Relaxed structures: NaLaSn2O6

In NaLaSn2O6, every Na atom was replaced by Li, Rb or Cs. Each began in the structure of NaLaSn2O6, and the atoms and the lattice relaxed within its symmetry.

NaLaSn2O6 (I-42m), unstable to distortion according to a learned potential, relaxed in PBE (SIESTA):
{"group": "I-42m", "cell": {"a": 5.699, "c": 8.395}, "sites": [["La", "2b", 0, 0, 0.5], ["Na", "2a", 0, 0, 0], ["O", "4c", 0, 0.5, 0], ["O", "8i", 0.1773, 0.1773, 0.741], ["Sn", "4d", 0, 0.5, 0.25]]}

LiLaSn2O6 (I-42m), unstable to distortion according to a learned potential, relaxed in PBE (SIESTA):
{"group": "I-42m", "cell": {"a": 5.668, "c": 8.315}, "sites": [["La", "2b", 0, 0, 0.5], ["Li", "2a", 0, 0, 0], ["O", "4c", 0, 0.5, 0], ["O", "8i", 0.1722, 0.1722, 0.2493], ["Sn", "4d", 0, 0.5, 0.25]]}

RbLaSn2O6 (I-42m), unstable to distortion according to a learned potential, relaxed in PBE (SIESTA):
{"group": "I-42m", "cell": {"a": 5.806, "c": 8.514}, "sites": [["La", "2b", 0, 0, 0.5], ["O", "4c", 0, 0.5, 0], ["O", "8i", 0.1911, 0.1911, 0.7231], ["Rb", "2a", 0, 0, 0], ["Sn", "4d", 0, 0.5, 0.25]]}

CsLaSn2O6 (I-42m), unstable to distortion according to a learned potential, relaxed in PBE (SIESTA):
{"group": "I-42m", "cell": {"a": 5.873, "c": 8.589}, "sites": [["Cs", "2a", 0, 0, 0], ["La", "2b", 0, 0, 0.5], ["O", "4c", 0, 0.5, 0], ["O", "8i", 0.1945, 0.1945, 0.283], ["Sn", "4d", 0, 0.5, 0.25]]}
